Relaxed structures: Ta3Pd2

In Ta3Pd2, a fraction x of the Pd atoms was replaced by Cu. Every composition used one cell of 10 atoms with 4 of these sites, and the atoms and the lattice relaxed.

Ta6CuPd3 (Amm2), relaxed in PBEsol (Quantum ESPRESSO) (doubtful: it relaxed to a cell whose proportions differ from the given one's by over 8%):
{"group": "Amm2", "cell": {"a": 4.616, "b": 4.62, "c": 15.101}, "sites": [["Cu", "2a", 0, 0, 0.203], ["Pd", "2a", 0, 0, 0.7981], ["Pd", "2b", 0.5, 0, 0.2963], ["Pd", "2b", 0.5, 0, 0.6982], ["Ta", "2a", 0, 0, 0.0037], ["Ta", "2a", 0, 0, 0.3932], ["Ta", "2a", 0, 0, 0.6078], ["Ta", "2b", 0.5, 0, 0.108], ["Ta", "2b", 0.5, 0, 0.499], ["Ta", "2b", 0.5, 0, 0.8926]]}

Ta3CuPd (Fmm2), relaxed in r2SCAN (VASP):
{"group": "Fmm2", "cell": {"a": 4.642, "b": 4.644, "c": 14.992}, "sites": [["Cu", "4a", 0, 0, 0.7978], ["Pd", "4a", 0, 0, 0.2069], ["Ta", "4a", 0, 0, 0.391], ["Ta", "4a", 0, 0, 0.6073], ["Ta", "4a", 0, 0, 0.9971]]}

Ta3CuPd (started in Fmm2), relaxed in PBEsol (Quantum ESPRESSO) (doubtful: it relaxed to a cell whose proportions differ from the given one's by over 8%):
{"group": "I4mm", "cell": {"a": 3.262, "c": 14.842}, "sites": [["Cu", "2a", 0, 0, 0.7978], ["Pd", "2a", 0, 0, 0.2068], ["Ta", "2a", 0, 0, 0.3914], ["Ta", "2a", 0, 0, 0.6068], ["Ta", "2a", 0, 0, 0.9972]]}

Ta6Cu3Pd (Amm2), relaxed in PBEsol (Quantum ESPRESSO) (doubtful: it relaxed to a cell whose proportions differ from the given one's by over 8%):
{"group": "Amm2", "cell": {"a": 4.603, "b": 4.603, "c": 14.678}, "sites": [["Cu", "2a", 0, 0, 0.7947], ["Cu", "2b", 0.5, 0, 0.2952], ["Cu", "2b", 0.5, 0, 0.7081], ["Pd", "2a", 0, 0, 0.2068], ["Ta", "2a", 0, 0, 0.3915], ["Ta", "2a", 0, 0, 0.6077], ["Ta", "2a", 0, 0, 0.9971], ["Ta", "2b", 0.5, 0, 0.1077], ["Ta", "2b", 0.5, 0, 0.5002], ["Ta", "2b", 0.5, 0, 0.8911]]}

Ta3Cu2 (Fmmm), relaxed in r2SCAN (VASP):
{"group": "Fmmm", "cell": {"a": 4.612, "b": 4.613, "c": 14.673}, "sites": [["Cu", "8i", 0, 0, 0.208], ["Ta", "4a", 0, 0, 0], ["Ta", "8i", 0, 0, 0.3904]]}

Ta3Cu2 (started in Fmmm), relaxed in PBEsol (Quantum ESPRESSO) (doubtful: it relaxed to a cell whose proportions differ from the given one's by over 8%):
{"group": "I4/mmm", "cell": {"a": 3.243, "c": 14.509}, "sites": [["Cu", "4e", 0, 0, 0.2079], ["Ta", "2a", 0, 0, 0], ["Ta", "4e", 0, 0, 0.3908]]}
